K3Na3As2PH3 (R3)

This crystal was built from KNaPH (P3m1) by replacing 66.7% of the P by As in an ordered pattern.

VASP relaxed the cell in PBEsol, with PBE PAW potentials (H, Na_pv, P, K_sv, As), a 520 eV cutoff, Gaussian smearing of 0.02 eV. A copy was also relaxed with the hybrid HSE06 (VASP) and the machine-learned potential PET-MAD-S 1.6.

Computing times, on virtual CPUs of a shared AMD EPYC server
Method | k-points | One run
PBEsol (VASP) | 4×4×4 | 2.4 min on 1 CPU
mTASK (VASP) | 4×4×4 | 25 min on 1 CPU
DD-RSH-CAM (VASP) | 2×2×2 | 6.9 min on 1 CPU
HSE06 (VASP) | 3×3×3 | 3.3 min on 16 CPUs
PET-MAD-S 1.6 | n/a | under 1 s on 1 CPU
One run is the wall time to compute the 12-atom cell from scratch, at fixed geometry with those k-points, plus any analysis of its bands, orbitals and charges, which differs between methods. One run of DD-RSH-CAM (VASP) leaves out the run for its permittivity. Semilocal runs correct the energies, forces and stresses of HSE06 (VASP) for a coarse k-mesh, and a single run's time leaves them out.

The formation energy's elemental references include orthorhombic P. The HSE06 k-mesh is coarse, which can put its gap about 0.05 eV off.

The crystal is trigonal (R3). Its primitive cell in extended XYZ format, in Å:
12
Lattice="2.5183 -4.3619 -4.2622 -5.0367 0 -4.2622 2.5183 4.3619 -4.2622" pbc="T T T"
H -2.518 1.454 -4.961
H 2.518 1.454 -4.89
H 0 -2.908 -4.92
Na -2.517 -1.4 -6.46
Na 2.564 -1.482 -6.46
Na -0.047 2.883 -6.46
P -2.518 1.454 -6.422
As 2.518 1.454 -6.459
As 0 -2.908 -6.488
K -0.001 -0.011 -0.034
K 0.01 0.004 -4.297
K -0.009 0.007 -8.559

At 0 K, PBEsol finds no imaginary vibration at the zone centre.

Band gap (eV): PBEsol gives 0.84, HSE06 gives 1.54
Formation energy (eV/atom): PBEsol gives −0.321, HSE06 gives −0.373, PET-MAD-S 1.6 gives −0.424
Volume per atom (Å³): PBEsol gives 23.41, HSE06 gives 24.39, PET-MAD-S 1.6 gives 23.65
Bulk modulus (GPa): PBEsol gives 18, PET-MAD-S 1.6 gives 19

In PBEsol the gap is indirect; the valence edge is mainly As p and P p; the conduction edge is mainly As s and Na s. mTASK in the program VASP disagrees on the band gap, giving 3.78 eV. The hybrid DD-RSH-CAM in the program VASP disagrees on the band gap, giving 2.00 eV.